Crystal record: LiYOSe (R3m)

This crystal was modelled from NaYSSe (R3m) by replacing Na by Li, then replacing S by O.

Method
Structure relaxed by r2SCAN in our DFT code. Also run on that structure: the hybrid HSE06 (our DFT code) and RPA@r2SCAN (VASP). Relaxed separately: PBEsol (VASP).

Computing times, on virtual CPUs of a shared AMD EPYC server
Method | k-points | One run
r2SCAN (our DFT code) | 8×8×8 | 33 s on 1 CPU
PBEsol (VASP) | 8×8×8 | not given
r2SCAN+D3(BJ) (our DFT code) | 8×8×8 | 15 s on 1 CPU
HSE06 (our DFT code) | 5×5×5 | 38 s on 1 CPU
DD-r2SCANH (our DFT code) | 5×5×5 | 52 s on 1 CPU
RPA@r2SCAN (VASP) | n/a | not given
One run is the wall time to compute the 4-atom cell from scratch, at fixed geometry with those k-points, plus any analysis of its bands, orbitals and charges, which differs between methods. One run of DD-r2SCANH (our DFT code) leaves out the run for its permittivity. The RPA's time for a cell covers about twenty starts of its program, on the primitive cell and several k-meshes, which count as one run.

A machine-learned potential finds that this structure, once disturbed, distorts and gains at least 111 meV per atom. The RPA's numerical error is about 5 meV per atom in a crystal with a clear gap and 15 in one without, or at times three times that, so it doesn't resolve smaller differences.

Structure
Trigonal, R3m (No. 160, hexagonal axes), with a = 3.744 Å, c = 17.308 Å
Li 3a (0, 0, 0.9870)
O 3a (0, 0, 0.7708)
Se 3a (0, 0, 0.2577)
Y 3a (0, 0, 0.4789)

Li has 3 Se at 2.42 Å; Y has 3 O at 2.28 Å.

Properties
Property | Method and value
Band gap (eV) | r2SCAN gives 2.65, HSE06 gives 3.01, PBEsol gives 2.03
Formation energy (eV/atom) | r2SCAN gives −2.428, PBEsol gives −2.248, RPA@r2SCAN gives −2.441
Volume per atom (Å³) | r2SCAN gives 17.51, PBEsol gives 16.86
Mean static permittivity | r2SCAN gives 13.6, PBEsol gives 14.6
Harmonic-mean electron mass (m_e) | r2SCAN gives 0.481, PBEsol gives 0.451
Long-wavelength refractive index | r2SCAN gives 2.21, PBEsol gives 2.38
Highest TO phonon at Γ (cm⁻¹) | r2SCAN gives 385, PBEsol gives 381

In r2SCAN the gap is direct; the valence edge is mainly Se p.

Stability
At 0 K, r2SCAN finds no imaginary vibration at the zone centre, though PBEsol finds it unstable against strain.